BNbO4 (F-43m)

BNbO4 was modelled from GaNbO4 (I-4) by replacing Ga by B.

How was it computed?
VASP relaxed the cell in HSE06, with PBE PAW potentials (B, O, Nb_sv), a 520 eV cutoff, Gaussian smearing of 0.02 eV, 25% exact exchange screened at 0.2 1/Å, and energies, forces and stresses corrected to twice the k-points along each axis by r2SCAN's change. A copy was also relaxed with r2SCAN (VASP) and the machine-learned potential MACE-MPA-0.

Computing times, on virtual CPUs of a shared Intel Xeon server
Method | k-points | One run
HSE06 (VASP) | 3×3×3 | not given
r2SCAN (VASP) | 5×5×5 | not given
MS2 (GPAW) | 5×5×5 | 94 s on 2 CPUs
DSH (VASP) | 3×3×3 | not given
HSE06+BSE (VASP) | 5×5×5 | not given
MACE-MPA-0 | n/a | under 1 s on 1 CPU
One run is the wall time to compute the 6-atom cell from scratch, at fixed geometry with those k-points, plus any analysis of its bands, orbitals and charges, which differs between methods. One run of DSH (VASP) leaves out the run for its permittivity. Semilocal runs correct the energies, forces and stresses of HSE06 (VASP) for a coarse k-mesh, and a single run's time leaves them out. The time of a method with +BSE in its name includes its semilocal bands and screening, but not the run whose gap it borrows.

The HSE06 k-mesh is coarse, which can put its gap about 0.05 eV off.

Where are the atoms?
The crystal is cubic (F-43m). Its primitive cell in POSCAR format:
BNbO4
1.0
-2.6752 2.6752 3.7834
2.6752 -2.6752 3.7834
2.6752 2.6752 -3.7834
O B Nb
4 1 1
Direct
0.1112 0.3336 0.2224
0.6664 0.8888 0.7776
0.1112 0.8888 0.7776
0.1112 0.8888 0.2224
0 0 0
0.25 0.75 0.5

What does the calculation predict?
Property | HSE06 | r2SCAN | MACE-MPA-0
Band gap (eV) | 6.21 | 4.95 | n/a
Formation energy (eV/atom) | −2.650 | −2.690 | −2.564
Volume per atom (Å³) | 18.05 | 18.29 | 18.60
Bulk modulus (GPa) | n/a | n/a | 122
Shear modulus (GPa) | n/a | n/a | 30
Debye temperature from elasticity (K) | n/a | n/a | 440

In HSE06 the gap is indirect; the valence edge is mainly O p. The hybrid DSH in the program VASP disagrees on the band gap, giving 8.56 eV. Excitons were added by the Bethe-Salpeter equation (HSE06+BSE, in VASP), on PBEsol bands moved rigidly to the gap of HSE06. In tests, such excitons' binding energies lay up to 35% above those of published calculations. The ions are held still. In a polar crystal their screening weakens the real binding, at times severalfold if it is well under 1 eV. The equation's k-mesh and limited bands can put its refractive index 5% off, or 10% near the absorption edge. HSE06's gap is often 1 to 3 eV too narrow in a wide-gap crystal, and about 1 eV in a thin film, which puts the excitons too low by as much, and an index up to 15% too high. In HSE06+BSE, the lowest direct exciton's binding energy is 2.15 eV, the lowest bright exciton's energy is 4.55 eV and the mean refractive index at 589 nm is 1.78. The binding energy counts from the smallest direct gap, and that exciton is dark or weak.

What is known of its stability?
At 0 K, HSE06 finds no imaginary vibration at the zone centre, though r2SCAN finds it unstable, with imaginary vibration at the zone centre (down to 25i cm⁻¹).